Computed properties of InGaAl4P4As2 (C2)

InGaAl4P4As2 was modelled from GaAl2P2As (Imm2; itself made from AlP by substitution) by replacing 50% of the Ga by In in an ordered pattern.

The geometry is from r2SCAN (our DFT code, 500 eV cutoff) under symmetry constraints. Single-point runs followed with G0W0@PBE (VASP). Values from PBEsol (our DFT code) follow a separate relaxation.

Computing times, on virtual CPUs of a shared Intel Xeon (Granite Rapids) server
Method | k-points | One run
r2SCAN (our DFT code) | 4×4×4 | 2.1 min on 1 CPU
PBEsol (our DFT code) | 4×4×4 | 1.8 min on 1 CPU
SCAN (GPAW) | 4×4×4 | not given
HSE06 (our DFT code) | 3×3×3 | 8.9 min on 1 CPU
G0W0@PBE (VASP) | 2×2×2 | not given
One run is the wall time to compute the 12-atom cell from scratch, at fixed geometry with those k-points, plus any analysis of its bands, orbitals and charges, which differs between methods.

The G0W0@PBE gap is rough, as its k-mesh is coarse. The formation energy's elemental references include orthorhombic P.

Band gap (eV): r2SCAN gives 1.76, G0W0@PBE gives 1.98, PBEsol gives 1.33
Formation energy (eV/atom): r2SCAN gives −0.608, PBEsol gives −0.441
Volume per atom (Å³): r2SCAN gives 22.05, PBEsol gives 21.92
Mean static permittivity: r2SCAN gives 10.7, PBEsol gives 11.9
Bulk modulus (GPa): PBEsol gives 78

In r2SCAN the gap is direct in this ordered cell; the valence edge is mainly As p and P p.

At 0 K, r2SCAN finds no imaginary vibration at the zone centre.

The crystal is monoclinic (C2). Its primitive cell in extended XYZ format, in Å:
12
Lattice="-3.9749 3.9676 0 -3.9746 -3.9673 0 1.9873 1.9836 8.39" pbc="T T T"
Al -1.987 -1.984 8.349
Al -1.987 1.984 8.374
Al 0 0 5.7
Al -3.975 0 5.67
P -3.958 1.965 7.025
P -0.017 2.003 7.025
P -4.069 1.989 1.291
P -3.88 -1.988 1.291
In -1.987 1.984 2.738
Ga -1.987 -1.984 2.725
As -5.968 0.097 4.271
As -1.981 -0.096 4.271